Relaxed structures: C2F6O3

Hydrostatic pressure was applied to C2F6O3. The atoms and the lattice relaxed at each pressure.

C2F6O3 (P-1), relaxed in r2SCAN+D3(BJ):
{"group": "P-1", "cell": {"a": 4.742, "b": 7.378, "c": 7.863, "alpha": 79.12, "beta": 85.95, "gamma": 83.42}, "sites": [["C", "2i", 0.0537, 0.2643, 0.3566], ["C", "2i", 0.3579, 0.2327, 0.8402], ["F", "2i", 0.0421, 0.881, 0.689], ["F", "2i", 0.0913, 0.1973, 0.8836], ["F", "2i", 0.0964, 0.6986, 0.5028], ["F", "2i", 0.3255, 0.2262, 0.39], ["F", "2i", 0.485, 0.1108, 0.749], ["F", "2i", 0.4922, 0.2212, 0.9851], ["O", "2i", 0.0446, 0.4167, 0.2219], ["O", "2i", 0.2443, 0.542, 0.8256], ["O", "2i", 0.3736, 0.4036, 0.7315]]}

C2F6O3 (P-1), relaxed in rVV10:
{"group": "P-1", "cell": {"a": 4.732, "b": 7.37, "c": 7.807, "alpha": 79.78, "beta": 85.56, "gamma": 84.17}, "sites": [["C", "2i", 0.053, 0.2642, 0.3593], ["C", "2i", 0.3618, 0.2301, 0.8419], ["F", "2i", 0.047, 0.8852, 0.6846], ["F", "2i", 0.0898, 0.1919, 0.8853], ["F", "2i", 0.0997, 0.6946, 0.4971], ["F", "2i", 0.3289, 0.2266, 0.3931], ["F", "2i", 0.4932, 0.1069, 0.7479], ["F", "2i", 0.4949, 0.2195, 0.9908], ["O", "2i", 0.0488, 0.4153, 0.2208], ["O", "2i", 0.2455, 0.5442, 0.8293], ["O", "2i", 0.3812, 0.4024, 0.7325]]}

C2F6O3 (P-1), relaxed in r2SCAN+rVV10:
{"group": "P-1", "cell": {"a": 4.654, "b": 7.273, "c": 7.69, "alpha": 79.25, "beta": 85.8, "gamma": 83.83}, "sites": [["C", "2i", 0.0574, 0.2631, 0.3584], ["C", "2i", 0.3602, 0.2302, 0.8413], ["F", "2i", 0.0422, 0.8845, 0.6875], ["F", "2i", 0.0884, 0.1933, 0.8857], ["F", "2i", 0.0951, 0.6984, 0.4976], ["F", "2i", 0.3339, 0.2247, 0.3922], ["F", "2i", 0.4902, 0.1072, 0.7478], ["F", "2i", 0.4959, 0.2193, 0.9895], ["O", "2i", 0.0497, 0.417, 0.2205], ["O", "2i", 0.2443, 0.5428, 0.8277], ["O", "2i", 0.3769, 0.4036, 0.7307]]}

C2F6O3 (P-1), relaxed in HSE06+D3(BJ):
{"group": "P-1", "cell": {"a": 4.938, "b": 7.575, "c": 8.229, "alpha": 78.93, "beta": 86.08, "gamma": 82.78}, "sites": [["C", "2i", 0.0436, 0.2675, 0.3527], ["C", "2i", 0.3531, 0.2386, 0.8387], ["F", "2i", 0.0424, 0.8722, 0.6941], ["F", "2i", 0.1003, 0.2037, 0.8819], ["F", "2i", 0.1023, 0.7003, 0.5136], ["F", "2i", 0.3035, 0.231, 0.3857], ["F", "2i", 0.4748, 0.1199, 0.7523], ["F", "2i", 0.4849, 0.2288, 0.975], ["O", "2i", 0.0316, 0.418, 0.2265], ["O", "2i", 0.2405, 0.5395, 0.8202], ["O", "2i", 0.3624, 0.4047, 0.7343]]}

C2F6O3 (P-1), at 1.5 GPa, relaxed in r2SCAN+D3(BJ):
{"group": "P-1", "cell": {"a": 4.576, "b": 7.127, "c": 7.538, "alpha": 79.45, "beta": 85.18, "gamma": 84.58}, "sites": [["C", "2i", 0.0615, 0.2621, 0.3613], ["C", "2i", 0.3603, 0.2279, 0.8426], ["F", "2i", 0.0412, 0.8888, 0.6852], ["F", "2i", 0.0842, 0.1873, 0.8898], ["F", "2i", 0.0954, 0.6982, 0.4919], ["F", "2i", 0.3411, 0.2239, 0.3955], ["F", "2i", 0.4937, 0.1031, 0.7472], ["F", "2i", 0.4969, 0.2197, 0.9927], ["O", "2i", 0.0578, 0.418, 0.2207], ["O", "2i", 0.239, 0.5444, 0.8289], ["O", "2i", 0.3771, 0.4041, 0.7294]]}

C2F6O3 (P-1), at 1.5 GPa, relaxed in rVV10:
{"group": "P-1", "cell": {"a": 4.592, "b": 7.157, "c": 7.541, "alpha": 79.98, "beta": 84.95, "gamma": 85.14}, "sites": [["C", "2i", 0.0617, 0.2622, 0.3632], ["C", "2i", 0.3627, 0.2263, 0.8437], ["F", "2i", 0.0442, 0.8918, 0.6819], ["F", "2i", 0.0827, 0.1838, 0.8911], ["F", "2i", 0.0968, 0.6949, 0.488], ["F", "2i", 0.3441, 0.2244, 0.3979], ["F", "2i", 0.4987, 0.1006, 0.7461], ["F", "2i", 0.499, 0.2185, 0.9966], ["O", "2i", 0.0619, 0.4166, 0.2199], ["O", "2i", 0.2394, 0.5463, 0.8319], ["O", "2i", 0.3825, 0.4031, 0.7303]]}

C2F6O3 (P-1), at 1.5 GPa, relaxed in r2SCAN+rVV10:
{"group": "P-1", "cell": {"a": 4.531, "b": 7.071, "c": 7.448, "alpha": 79.46, "beta": 85.06, "gamma": 84.79}, "sites": [["C", "2i", 0.0643, 0.2615, 0.3624], ["C", "2i", 0.3615, 0.2269, 0.8431], ["F", "2i", 0.0406, 0.8906, 0.6844], ["F", "2i", 0.0826, 0.1855, 0.8913], ["F", "2i", 0.0938, 0.6982, 0.4889], ["F", "2i", 0.3464, 0.223, 0.3967], ["F", "2i", 0.4964, 0.1013, 0.7467], ["F", "2i", 0.499, 0.2193, 0.9949], ["O", "2i", 0.0613, 0.4184, 0.2199], ["O", "2i", 0.2384, 0.545, 0.8298], ["O", "2i", 0.3785, 0.4044, 0.7285]]}

C2F6O3 (P-1), at 1.5 GPa, relaxed in HSE06+D3(BJ):
{"group": "P-1", "cell": {"a": 4.666, "b": 7.213, "c": 7.717, "alpha": 79.42, "beta": 85.23, "gamma": 84.25}, "sites": [["C", "2i", 0.0544, 0.2639, 0.3599], ["C", "2i", 0.3576, 0.2306, 0.843], ["F", "2i", 0.0418, 0.8838, 0.6878], ["F", "2i", 0.0898, 0.1894, 0.8899], ["F", "2i", 0.1007, 0.6996, 0.4975], ["F", "2i", 0.327, 0.2268, 0.3941], ["F", "2i", 0.4888, 0.1078, 0.7505], ["F", "2i", 0.4926, 0.2243, 0.9878], ["O", "2i", 0.0489, 0.4188, 0.2245], ["O", "2i", 0.2361, 0.5424, 0.8256], ["O", "2i", 0.3694, 0.404, 0.7324]]}

C2F6O3 (P-1), at 3 GPa, relaxed in r2SCAN+D3(BJ):
{"group": "P-1", "cell": {"a": 4.488, "b": 7.01, "c": 7.366, "alpha": 79.54, "beta": 84.95, "gamma": 85.04}, "sites": [["C", "2i", 0.0659, 0.2611, 0.3635], ["C", "2i", 0.363, 0.2257, 0.8435], ["F", "2i", 0.0415, 0.892, 0.6837], ["F", "2i", 0.0817, 0.1829, 0.8928], ["F", "2i", 0.0934, 0.6979, 0.4862], ["F", "2i", 0.3501, 0.2221, 0.3979], ["F", "2i", 0.4984, 0.7809, 0.0034], ["F", "2i", 0.4994, 0.0994, 0.7461], ["O", "2i", 0.0641, 0.4189, 0.2196], ["O", "2i", 0.2377, 0.5453, 0.8305], ["O", "2i", 0.3797, 0.4044, 0.7277]]}

C2F6O3 (P-1), at 3 GPa, relaxed in rVV10:
{"group": "P-1", "cell": {"a": 4.513, "b": 7.049, "c": 7.38, "alpha": 80.04, "beta": 84.68, "gamma": 85.57}, "sites": [["C", "2i", 0.0663, 0.2615, 0.3649], ["C", "2i", 0.3647, 0.2244, 0.8443], ["F", "2i", 0.0438, 0.8945, 0.6811], ["F", "2i", 0.0801, 0.1799, 0.8942], ["F", "2i", 0.0945, 0.6949, 0.4828], ["F", "2i", 0.3527, 0.2228, 0.3997], ["F", "2i", 0.4967, 0.782, 0.0003], ["F", "2i", 0.4971, 0.9028, 0.2552], ["O", "2i", 0.0683, 0.4179, 0.2189], ["O", "2i", 0.2375, 0.547, 0.8332], ["O", "2i", 0.3843, 0.4035, 0.7283]]}

C2F6O3 (P-1), at 3 GPa, relaxed in r2SCAN+rVV10:
{"group": "P-1", "cell": {"a": 4.457, "b": 6.963, "c": 7.301, "alpha": 79.57, "beta": 84.78, "gamma": 85.27}, "sites": [["C", "2i", 0.0681, 0.2608, 0.3644], ["C", "2i", 0.3631, 0.2252, 0.8439], ["F", "2i", 0.041, 0.8934, 0.683], ["F", "2i", 0.0796, 0.1817, 0.8941], ["F", "2i", 0.0925, 0.6977, 0.4839], ["F", "2i", 0.354, 0.2215, 0.399], ["F", "2i", 0.498, 0.7808, 0.0018], ["F", "2i", 0.4993, 0.9019, 0.2541], ["O", "2i", 0.0675, 0.4194, 0.2191], ["O", "2i", 0.2363, 0.546, 0.8312], ["O", "2i", 0.3803, 0.4049, 0.7269]]}

C2F6O3 (P-1), at 3 GPa, relaxed in HSE06+D3(BJ):
{"group": "P-1", "cell": {"a": 4.553, "b": 7.068, "c": 7.497, "alpha": 79.57, "beta": 84.95, "gamma": 84.81}, "sites": [["C", "2i", 0.0603, 0.2626, 0.3625], ["C", "2i", 0.3605, 0.2277, 0.8441], ["F", "2i", 0.0416, 0.8881, 0.6855], ["F", "2i", 0.0862, 0.1841, 0.8933], ["F", "2i", 0.0974, 0.6989, 0.4906], ["F", "2i", 0.3388, 0.2248, 0.3966], ["F", "2i", 0.4952, 0.1033, 0.7487], ["F", "2i", 0.4979, 0.2227, 0.9927], ["O", "2i", 0.0566, 0.4196, 0.2228], ["O", "2i", 0.2345, 0.5436, 0.828], ["O", "2i", 0.3727, 0.4044, 0.7308]]}

C2F6O3 (P-1), at 4.5 GPa, relaxed in r2SCAN+D3(BJ):
{"group": "P-1", "cell": {"a": 4.43, "b": 6.919, "c": 7.249, "alpha": 79.6, "beta": 84.64, "gamma": 85.45}, "sites": [["C", "2i", 0.0695, 0.2605, 0.3652], ["C", "2i", 0.3638, 0.2246, 0.8442], ["F", "2i", 0.041, 0.8945, 0.6825], ["F", "2i", 0.079, 0.18, 0.8955], ["F", "2i", 0.0921, 0.6977, 0.482], ["F", "2i", 0.3564, 0.2209, 0.4], ["F", "2i", 0.4964, 0.7803, 0.001], ["F", "2i", 0.4977, 0.9032, 0.2543], ["O", "2i", 0.0698, 0.4199, 0.2192], ["O", "2i", 0.2351, 0.5463, 0.8313], ["O", "2i", 0.3805, 0.4051, 0.7261]]}

C2F6O3 (P-1), at 4.5 GPa, relaxed in rVV10:
{"group": "P-1", "cell": {"a": 4.459, "b": 6.963, "c": 7.271, "alpha": 80.09, "beta": 84.4, "gamma": 85.93}, "sites": [["C", "2i", 0.07, 0.2608, 0.3664], ["C", "2i", 0.3652, 0.2235, 0.8448], ["F", "2i", 0.0431, 0.8967, 0.6803], ["F", "2i", 0.0772, 0.1776, 0.8966], ["F", "2i", 0.093, 0.695, 0.4789], ["F", "2i", 0.3589, 0.2216, 0.4015], ["F", "2i", 0.4949, 0.9053, 0.2557], ["F", "2i", 0.495, 0.7815, 0.9981], ["O", "2i", 0.0738, 0.4189, 0.2185], ["O", "2i", 0.2349, 0.5479, 0.8339], ["O", "2i", 0.385, 0.4042, 0.7267]]}

C2F6O3 (P-1), at 4.5 GPa, relaxed in r2SCAN+rVV10:
{"group": "P-1", "cell": {"a": 4.406, "b": 6.875, "c": 7.199, "alpha": 79.65, "beta": 84.42, "gamma": 85.66}, "sites": [["C", "2i", 0.0716, 0.2601, 0.3661], ["C", "2i", 0.3631, 0.2245, 0.8445], ["F", "2i", 0.0401, 0.896, 0.6818], ["F", "2i", 0.0762, 0.1795, 0.8966], ["F", "2i", 0.0916, 0.6976, 0.48], ["F", "2i", 0.3597, 0.2205, 0.401], ["F", "2i", 0.4972, 0.7798, 0.9998], ["F", "2i", 0.4976, 0.9044, 0.2544], ["O", "2i", 0.0732, 0.4202, 0.219], ["O", "2i", 0.233, 0.5473, 0.8317], ["O", "2i", 0.3807, 0.4058, 0.7254]]}

C2F6O3 (P-1), at 4.5 GPa, relaxed in HSE06+D3(BJ):
{"group": "P-1", "cell": {"a": 4.48, "b": 6.968, "c": 7.354, "alpha": 79.67, "beta": 84.69, "gamma": 85.19}, "sites": [["C", "2i", 0.0644, 0.2619, 0.3643], ["C", "2i", 0.3616, 0.2261, 0.8449], ["F", "2i", 0.0413, 0.8909, 0.684], ["F", "2i", 0.0829, 0.181, 0.8957], ["F", "2i", 0.0956, 0.6983, 0.4859], ["F", "2i", 0.3466, 0.2234, 0.3986], ["F", "2i", 0.4985, 0.1002, 0.7477], ["F", "2i", 0.4995, 0.7779, 0.0042], ["O", "2i", 0.0624, 0.4203, 0.2219], ["O", "2i", 0.2326, 0.5445, 0.8294], ["O", "2i", 0.3744, 0.4049, 0.7295]]}

C2F6O3 (P-1), at 6 GPa, relaxed in r2SCAN+D3(BJ):
{"group": "P-1", "cell": {"a": 4.386, "b": 6.847, "c": 7.159, "alpha": 79.66, "beta": 84.36, "gamma": 85.79}, "sites": [["C", "2i", 0.0724, 0.26, 0.3665], ["C", "2i", 0.3641, 0.2239, 0.8447], ["F", "2i", 0.0406, 0.8963, 0.6818], ["F", "2i", 0.0763, 0.1782, 0.8977], ["F", "2i", 0.0913, 0.6975, 0.4787], ["F", "2i", 0.3613, 0.22, 0.4016], ["F", "2i", 0.4955, 0.7794, 0.9991], ["F", "2i", 0.4959, 0.9053, 0.2544], ["O", "2i", 0.0745, 0.4208, 0.2189], ["O", "2i", 0.2327, 0.5471, 0.8318], ["O", "2i", 0.381, 0.4058, 0.7247]]}

C2F6O3 (P-1), at 6 GPa, relaxed in rVV10:
{"group": "P-1", "cell": {"a": 4.417, "b": 6.895, "c": 7.183, "alpha": 80.11, "beta": 84.14, "gamma": 86.22}, "sites": [["C", "2i", 0.0729, 0.2603, 0.3675], ["C", "2i", 0.3652, 0.2229, 0.8451], ["F", "2i", 0.0423, 0.8986, 0.6799], ["F", "2i", 0.0744, 0.1762, 0.8988], ["F", "2i", 0.092, 0.6952, 0.4758], ["F", "2i", 0.3637, 0.2206, 0.4029], ["F", "2i", 0.4939, 0.9073, 0.2558], ["F", "2i", 0.494, 0.7807, 0.9965], ["O", "2i", 0.0783, 0.4198, 0.2182], ["O", "2i", 0.2327, 0.5487, 0.8342], ["O", "2i", 0.3854, 0.4049, 0.7251]]}

C2F6O3 (P-1), at 6 GPa, relaxed in r2SCAN+rVV10:
{"group": "P-1", "cell": {"a": 4.366, "b": 6.807, "c": 7.117, "alpha": 79.7, "beta": 84.12, "gamma": 85.98}, "sites": [["C", "2i", 0.0743, 0.2596, 0.3674], ["C", "2i", 0.3629, 0.224, 0.8449], ["F", "2i", 0.0396, 0.8978, 0.6812], ["F", "2i", 0.0732, 0.1781, 0.8986], ["F", "2i", 0.091, 0.6976, 0.4769], ["F", "2i", 0.3641, 0.2196, 0.4026], ["F", "2i", 0.4965, 0.9063, 0.2544], ["F", "2i", 0.4969, 0.7787, 0.9982], ["O", "2i", 0.0777, 0.4211, 0.2188], ["O", "2i", 0.2305, 0.5482, 0.8321], ["O", "2i", 0.3811, 0.4066, 0.7239]]}

C2F6O3 (P-1), at 6 GPa, relaxed in HSE06+D3(BJ):
{"group": "P-1", "cell": {"a": 4.427, "b": 6.887, "c": 7.249, "alpha": 79.76, "beta": 84.41, "gamma": 85.54}, "sites": [["C", "2i", 0.0677, 0.2612, 0.3658], ["C", "2i", 0.3616, 0.2252, 0.8454], ["F", "2i", 0.0406, 0.8932, 0.6829], ["F", "2i", 0.0792, 0.1791, 0.8976], ["F", "2i", 0.0945, 0.698, 0.4823], ["F", "2i", 0.3525, 0.2224, 0.4003], ["F", "2i", 0.4988, 0.7778, 0.0019], ["F", "2i", 0.4998, 0.9021, 0.2528], ["O", "2i", 0.0675, 0.4209, 0.2213], ["O", "2i", 0.2302, 0.5456, 0.8304], ["O", "2i", 0.3754, 0.4056, 0.7283]]}
